Relaxed structures: CdZn2S2Se

One point defect at a time was put into CdZn2S2Se: Cd-on-Zn antisite (next to 4 S); Zn-on-Cd antisite. The perfect cell has 30 atoms. Its lattice was held, and the atoms relaxed.

A neutral Cd-on-Zn antisite (next to 4 S) in CdZn2S2Se (Imm2), 30-atom cell, relaxed in PBEsol (VASP):
30
Lattice="-3.958 -7.8565 0 7.9159 -3.9283 0 -1.979 5.8924 8.4865" pbc="T T T"
Zn -0.008 -7.832 0.168
Zn 3.994 -7.847 0.169
Zn 0 -3.928 0.174
Zn 3.922 -3.938 0.169
Zn 0.008 -0.024 0.168
S 4.094 -9.828 1.395
S 3.822 -1.957 1.395
S 0.037 -5.885 1.457
S 3.958 -5.892 1.459
S -0.037 -1.972 1.457
Zn -1.921 -5.916 2.73
Zn 1.997 -5.835 2.734
Zn -1.997 -2.022 2.734
Zn 1.921 -1.941 2.73
Cd 5.937 -1.964 2.751
S -1.967 -3.972 4.004
S 1.967 -3.884 4.004
S 1.979 0 4.013
S 1.987 -7.704 4.097
S -1.987 -0.152 4.097
Cd -3.915 -3.925 5.572
Cd 0 -3.928 5.556
Cd 3.915 -3.932 5.572
Cd 0.02 -0.047 5.579
Cd 3.938 0.047 5.579
Se 3.975 -1.944 7.237
Se -0.017 1.944 7.237
Se -3.958 -1.964 7.258
Se 0.016 -1.993 7.292
Se 3.942 1.993 7.292

A neutral Zn-on-Cd antisite in CdZn2S2Se (Imm2), 30-atom cell, relaxed in PBEsol (VASP):
30
Lattice="-3.958 -7.8565 0 7.9159 -3.9283 0 -1.979 5.8924 8.4865" pbc="T T T"
Zn 0 -7.857 0.179
Zn 3.988 -7.855 0.164
Zn 3.974 -3.958 0.161
Zn -0.016 -3.898 0.161
Zn -0.03 -0.002 0.164
S -0.016 -5.877 1.449
S 3.974 -1.98 1.449
S 3.958 -9.821 1.474
S 3.944 -5.908 1.485
S 0.014 -1.949 1.485
Zn -1.979 -1.964 2.745
Zn -1.97 -5.915 2.761
Zn 1.947 -5.902 2.756
Zn 2.011 -1.954 2.756
Zn 5.928 -1.942 2.761
S -2.014 -3.933 4.016
S 1.979 -3.928 4.015
S -1.944 0.004 4.016
S 1.85 -7.851 4.095
S 2.108 -0.006 4.095
Zn 3.958 0 5.546
Cd -0.018 -3.966 5.554
Cd -4.01 -3.911 5.56
Cd 3.976 -3.891 5.554
Cd 0.052 -0.017 5.56
Se 3.962 -1.846 7.17
Se 3.954 1.846 7.17
Se 0.008 -1.995 7.261
Se -3.966 -1.934 7.261
Se 0 1.964 7.256
